Relaxed structures: BiNbO4

In BiNbO4, every Bi atom was replaced by As, In or Sb. Each began in the structure of BiNbO4, and the atoms and the lattice relaxed within its symmetry.

InNbO4 (Imm2), relaxed in PBE (VASP):
{"group": "Imm2", "cell": {"a": 3.906, "b": 6.33, "c": 10.155}, "sites": [["In", "2a", 0, 0, 0.8618], ["Nb", "2b", 0, 0.5, 0.6373], ["O", "2a", 0, 0, 0.09], ["O", "2b", 0, 0.5, 0.4328], ["O", "4d", 0, 0.2637, 0.7391]]}

SbNbO4 (Pmn21), unstable to distortion according to a learned potential, relaxed in PBE (VASP):
{"group": "Pmn2_1", "cell": {"a": 3.969, "b": 6.377, "c": 9.208}, "sites": [["Nb", "2a", 0, 0.9259, 0.6275], ["O", "2a", 0, 0.0982, 0.0672], ["O", "2a", 0, 0.2009, 0.7057], ["O", "2a", 0, 0.7458, 0.7696], ["O", "2a", 0, 0.7757, 0.429], ["Sb", "2a", 0, 0.3426, 0.9009]]}

InNbO4 (Pmn21), held on the lattice of BiNbO4, relaxed in PBE (VASP):
{"group": "Pmn2_1", "cell": {"a": 3.972, "b": 5.878, "c": 9.231}, "sites": [["In", "2a", 0, 0.3428, 0.8666], ["Nb", "2a", 0, 0.8465, 0.6341], ["O", "2a", 0, 0.1501, 0.6757], ["O", "2a", 0, 0.1877, 0.0909], ["O", "2a", 0, 0.6817, 0.8015], ["O", "2a", 0, 0.7083, 0.4313]]}
